Relaxed structures: Pt3SSe5

A uniaxial stress strained Pt3SSe5 along [11-20]. Positive strain is tensile. Indices refer to the conventional cell of the ordered crystal (P31m). On the hexagonal axes of the simpler crystal in which S and Se aren't told apart, [11-20] is of the type <10-10>. The atoms and the rest of the lattice relaxed, so that the only stress is the imposed one.

Pt3SSe5 (P31m), relaxed in r2SCAN+D3(BJ) (VASP):
{"group": "P31m", "cell": {"a": 6.405, "c": 5.225}, "sites": [["Pt", "3c", 0, 0.3292, 0.9973], ["S", "1a", 0, 0, 0.7728], ["Se", "2b", "1/3", "2/3", 0.7465], ["Se", "3c", 0, 0.6633, 0.2474]]}

Pt3SSe5 (P31m), relaxed in rev-vdW-DF2 (VASP):
{"group": "P31m", "cell": {"a": 6.487, "c": 5.018}, "sites": [["Pt", "3c", 0, 0.3289, 0.997], ["S", "1a", 0, 0, 0.7644], ["Se", "2b", "1/3", "2/3", 0.7356], ["Se", "3c", 0, 0.6627, 0.2578]]}

Pt3SSe5 (P31m), relaxed in LDA (GPAW) (doubtful: it relaxed to a cell whose proportions differ from the given one's by over 8%):
{"group": "P31m", "cell": {"a": 6.424, "c": 4.73}, "sites": [["Pt", "3c", 0, 0.3284, 0.9967], ["S", "1a", 0, 0, 0.7578], ["Se", "2b", "1/3", "2/3", 0.7281], ["Se", "3c", 0, 0.662, 0.2653]]}

Pt3SSe5 (P31m), relaxed in vdW-DF3-opt1 (Quantum ESPRESSO):
{"group": "P31m", "cell": {"a": 6.475, "c": 4.913}, "sites": [["Pt", "3c", 0, 0.3289, 0.997], ["S", "1a", 0, 0, 0.7613], ["Se", "2b", "1/3", "2/3", 0.7329], ["Se", "3c", 0, 0.6626, 0.2606]]}

Pt3SSe5 (P31m), relaxed in HSE06+D3(BJ) (VASP) (doubtful: it relaxed to a cell whose proportions differ from the given one's by over 8%):
{"group": "P31m", "cell": {"a": 6.379, "c": 4.781}, "sites": [["Pt", "3c", 0, 0.3289, 0.997], ["S", "1a", 0, 0, 0.7572], ["Se", "2b", "1/3", "2/3", 0.73], ["Se", "3c", 0, 0.6628, 0.264]]}

Pt3SSe5 (P31m), +0.5% uniaxial strain along [11-20], relaxed in r2SCAN+D3(BJ) (VASP):
{"group": "Cm", "cell": {"a": 6.438, "b": 11.081, "c": 5.203, "beta": 90.23}, "sites": [["Pt", "2a", 0.1708, 0.5, 0.0028], ["Pt", "4b", 0.1646, 0.1646, 0.0027], ["S", "2a", 0.0002, 0, 0.2274], ["Se", "2a", 0.3366, 0, 0.7523], ["Se", "4b", 0.0002, 0.3333, 0.2539], ["Se", "4b", 0.3315, 0.3316, 0.7522]]}

Pt3SSe5 (P31m), +0.5% uniaxial strain along [11-20], relaxed in rev-vdW-DF2 (VASP):
{"group": "Cm", "cell": {"a": 6.519, "b": 11.221, "c": 4.997, "beta": 90.32}, "sites": [["Pt", "2a", 0.1711, 0.5, 0.0031], ["Pt", "4b", 0.1644, 0.1644, 0.0029], ["S", "2a", 0.0005, 0, 0.2359], ["Se", "2a", 0.3369, 0, 0.742], ["Se", "4b", 0.0005, 0.3333, 0.2647], ["Se", "4b", 0.3308, 0.3313, 0.7419]]}

Pt3SSe5 (P31m), +0.5% uniaxial strain along [11-20], relaxed in vdW-DF3-opt1 (Quantum ESPRESSO):
{"group": "Cm", "cell": {"a": 6.507, "b": 11.195, "c": 4.899, "beta": 90.42}, "sites": [["Pt", "2a", 0.1711, 0.5, 0.0031], ["Pt", "4b", 0.1645, 0.1645, 0.0029], ["S", "2a", 0.0008, 0, 0.2388], ["Se", "2a", 0.3367, 0, 0.7394], ["Se", "4b", 0.0009, 0.3333, 0.2672], ["Se", "4b", 0.3304, 0.3313, 0.7392]]}

Pt3SSe5 (P31m), +0.5% uniaxial strain along [11-20], relaxed in HSE06+D3(BJ) (VASP) (doubtful: it relaxed to a cell whose proportions differ from the given one's by over 8%):
{"group": "Cm", "cell": {"a": 6.41, "b": 11.031, "c": 4.766, "beta": 90.31}, "sites": [["Pt", "2a", 0.1711, 0.5, 0.0031], ["Pt", "4b", 0.1644, 0.1644, 0.003], ["S", "2a", 0.0004, 0, 0.2428], ["Se", "2a", 0.3369, 0, 0.7361], ["Se", "4b", 0.0004, "1/3", 0.2701], ["Se", "4b", 0.3309, 0.3314, 0.736]]}

Pt3SSe5 (P31m), +1% uniaxial strain along [11-20], relaxed in r2SCAN+D3(BJ) (VASP):
{"group": "Cm", "cell": {"a": 6.47, "b": 11.067, "c": 5.181, "beta": 90.44}, "sites": [["Pt", "2a", 0.1708, 0.5, 0.0028], ["Pt", "4b", 0.1646, 0.1646, 0.0026], ["S", "2a", 0.0003, 0, 0.2277], ["Se", "2a", 0.3365, 0, 0.752], ["Se", "4b", 0.0003, 0.3333, 0.2542], ["Se", "4b", 0.3313, 0.3316, 0.7519]]}

Pt3SSe5 (P31m), +1% uniaxial strain along [11-20], relaxed in rev-vdW-DF2 (VASP):
{"group": "Cm", "cell": {"a": 6.552, "b": 11.209, "c": 4.972, "beta": 90.62}, "sites": [["Pt", "2a", 0.1711, 0.5, 0.0032], ["Pt", "4b", 0.1644, 0.1644, 0.0029], ["S", "2a", 0.001, 0, 0.2364], ["Se", "2a", 0.3365, 0, 0.7416], ["Se", "4b", 0.001, 0.3333, 0.2652], ["Se", "4b", 0.3302, 0.3313, 0.7413]]}

Pt3SSe5 (P31m), +1% uniaxial strain along [11-20], relaxed in vdW-DF3-opt1 (Quantum ESPRESSO):
{"group": "Cm", "cell": {"a": 6.54, "b": 11.178, "c": 4.886, "beta": 90.64}, "sites": [["Pt", "2a", 0.1711, 0.5, 0.0032], ["Pt", "4b", 0.1644, 0.1644, 0.0029], ["S", "2a", 0.001, 0, 0.2388], ["Se", "2a", 0.3366, 0, 0.7395], ["Se", "4b", 0.001, 0.3333, 0.2672], ["Se", "4b", 0.3302, 0.3313, 0.7392]]}

Pt3SSe5 (P31m), +1% uniaxial strain along [11-20], relaxed in HSE06+D3(BJ) (VASP) (doubtful: it relaxed to a cell whose proportions differ from the given one's by over 8%):
{"group": "Cm", "cell": {"a": 6.442, "b": 11.014, "c": 4.753, "beta": 90.51}, "sites": [["Pt", "2a", 0.1711, 0.5, 0.0033], ["Pt", "4b", 0.1644, 0.1645, 0.0029], ["S", "2a", 0.0005, 0, 0.2429], ["Se", "2a", 0.3369, 0, 0.7361], ["Se", "4b", 0.0004, 0.3333, 0.27], ["Se", "4b", 0.3308, 0.3315, 0.7359]]}

Pt3SSe5 (P31m), +1.5% uniaxial strain along [11-20], relaxed in r2SCAN+D3(BJ) (VASP):
{"group": "Cm", "cell": {"a": 6.502, "b": 11.053, "c": 5.16, "beta": 90.65}, "sites": [["Pt", "2a", 0.1707, 0.5, 0.0029], ["Pt", "4b", 0.1646, 0.1646, 0.0026], ["S", "2a", 0.0005, 0, 0.228], ["Se", "2a", 0.3365, 0, 0.7517], ["Se", "4b", 0.0004, 0.3333, 0.2545], ["Se", "4b", 0.3311, 0.3316, 0.7516]]}

Pt3SSe5 (P31m), +1.5% uniaxial strain along [11-20], relaxed in rev-vdW-DF2 (VASP):
{"group": "Cm", "cell": {"a": 6.584, "b": 11.197, "c": 4.947, "beta": 90.85}, "sites": [["Pt", "2a", 0.1712, 0.5, 0.0033], ["Pt", "4b", 0.1644, 0.1644, 0.0028], ["S", "2a", 0.0013, 0, 0.2368], ["Se", "2a", 0.3365, 0, 0.7412], ["Se", "4b", 0.0013, 0.3333, 0.2657], ["Se", "4b", 0.3299, 0.3313, 0.7408]]}

Pt3SSe5 (P31m), +1.5% uniaxial strain along [11-20], relaxed in LDA (GPAW) (doubtful: it relaxed to a cell whose proportions differ from the given one's by over 8%):
{"group": "Cm", "cell": {"a": 6.52, "b": 11.076, "c": 4.696, "beta": 90.6}, "sites": [["Pt", "2a", 0.1716, 0.5, 0.0036], ["Pt", "4b", 0.1642, 0.1642, 0.0031], ["S", "2a", 0.0003, 0, 0.242], ["Se", "2a", 0.3381, 0, 0.7352], ["Se", "4b", 0.0002, 0.3333, 0.2716], ["Se", "4b", 0.3306, 0.331, 0.7349]]}

Pt3SSe5 (P31m), +1.5% uniaxial strain along [11-20], relaxed in vdW-DF3-opt1 (Quantum ESPRESSO):
{"group": "Cm", "cell": {"a": 6.572, "b": 11.162, "c": 4.873, "beta": 90.83}, "sites": [["Pt", "2a", 0.1711, 0.5, 0.0033], ["Pt", "4b", 0.1644, 0.1644, 0.0028], ["S", "2a", 0.0011, 0, 0.2388], ["Se", "2a", 0.3367, 0, 0.7396], ["Se", "4b", 0.0011, 0.3333, 0.2671], ["Se", "4b", 0.3301, 0.3313, 0.7393]]}

Pt3SSe5 (P31m), +1.5% uniaxial strain along [11-20], relaxed in HSE06+D3(BJ) (VASP) (doubtful: it relaxed to a cell whose proportions differ from the given one's by over 8%):
{"group": "Cm", "cell": {"a": 6.474, "b": 10.996, "c": 4.741, "beta": 90.71}, "sites": [["Pt", "2a", 0.1711, 0.5, 0.0035], ["Pt", "4b", 0.1644, 0.1644, 0.0028], ["S", "2a", 0.0007, 0, 0.2429], ["Se", "2a", 0.3369, 0, 0.7362], ["Se", "4b", 0.0005, 0.3333, 0.2699], ["Se", "4b", 0.3307, 0.3315, 0.736]]}

Pt3SSe5 (P31m), +1.5% uniaxial strain along [11-20], other dimensions held, relaxed in r2SCAN+D3(BJ) (VASP):
{"group": "Cm", "cell": {"a": 6.502, "b": 11.095, "c": 5.224, "beta": 90.0}, "sites": [["Pt", "2a", 0.1707, 0.5, 0.9972], ["Pt", "4b", 0.1646, 0.1646, 0.9974], ["S", "2a", 0.4989, 0.5, 0.7751], ["Se", "2a", 0.3382, 0, 0.2449], ["Se", "4b", 0.3328, 0.3316, 0.2451], ["Se", "4b", 0.4988, 0.1667, 0.7489]]}

Pt3SSe5 (P31m), +1.5% uniaxial strain along [11-20], other dimensions held, relaxed in rev-vdW-DF2 (VASP):
{"group": "Cm", "cell": {"a": 6.584, "b": 11.235, "c": 5.018, "beta": 90.0}, "sites": [["Pt", "2a", 0.1711, 0.5, 0.9968], ["Pt", "4b", 0.1644, 0.1644, 0.9972], ["S", "2a", 0.499, 0.5, 0.7669], ["Se", "2a", 0.3389, 0, 0.2551], ["Se", "4b", 0.3323, 0.3313, 0.2553], ["Se", "4b", 0.4988, 0.1668, 0.7381]]}

Pt3SSe5 (P31m), +1.5% uniaxial strain along [11-20], other dimensions held, relaxed in vdW-DF3-opt1 (Quantum ESPRESSO):
{"group": "Cm", "cell": {"a": 6.572, "b": 11.215, "c": 4.915, "beta": 90.0}, "sites": [["Pt", "2a", 0.1711, 0.5, 0.9968], ["Pt", "4b", 0.1644, 0.1644, 0.9972], ["S", "2a", 0.4991, 0.5, 0.7641], ["Se", "2a", 0.3391, 0, 0.2579], ["Se", "4b", 0.3321, 0.3312, 0.258], ["Se", "4b", 0.4988, 0.1667, 0.7354]]}

Pt3SSe5 (P31m), +1.5% uniaxial strain along [11-20], other dimensions held, relaxed in HSE06+D3(BJ) (VASP) (doubtful: it relaxed to a cell whose proportions differ from the given one's by over 8%):
{"group": "Cm", "cell": {"a": 6.474, "b": 11.048, "c": 4.781, "beta": 90.0}, "sites": [["Pt", "2a", 0.1711, 0.5, 0.9968], ["Pt", "4b", 0.1644, 0.1645, 0.9971], ["S", "2a", 0.4991, 0.5, 0.7599], ["Se", "2a", 0.3386, 0, 0.2613], ["Se", "4b", 0.3323, 0.3314, 0.2617], ["Se", "4b", 0.4989, 0.1666, 0.7323]]}
